Relaxed structures: GaF3

In GaF3, every Ga atom was replaced by Al or In. Each began in the structure of GaF3, and the atoms and the lattice relaxed within its symmetry.

GaF3 (R-3c), relaxed in optB88-vdW (SIESTA):
{"group": "R-3c", "cell": {"a": 4.853, "c": 13.309}, "sites": [["F", "18e", 0, 0.3515, 0.75], ["Ga", "6b", 0, 0, 0]]}

InF3 (R-3c), relaxed in optB88-vdW (SIESTA):
{"group": "R-3c", "cell": {"a": 5.091, "c": 14.821}, "sites": [["F", "18e", 0, 0.3283, 0.75], ["In", "6b", 0, 0, 0]]}

AlF3 (R-3c), held on the lattice of GaF3, relaxed in r2SCAN (VASP) (doubtful: two programs disagree under PBEsol):
{"group": "R-3c", "cell": {"a": 4.926, "c": 13.162}, "sites": [["Al", "6b", 0, 0, 0], ["F", "18e", 0, 0.4387, 0.25]]}

AlF3 (R-3c), held on the lattice of GaF3, relaxed in PBEsol (GPAW) (doubtful: two programs disagree under PBEsol):
{"group": "R-3c", "cell": {"a": 4.963, "c": 13.295}, "sites": [["Al", "6b", 0, 0, 0], ["F", "18e", 0, 0.4394, 0.75]]}

AlF3 (R-3c), held on the lattice of GaF3, relaxed in optB88-vdW (SIESTA):
{"group": "R-3c", "cell": {"a": 4.854, "c": 13.308}, "sites": [["Al", "6b", 0, 0, 0], ["F", "18e", 0, 0.4034, 0.25]]}
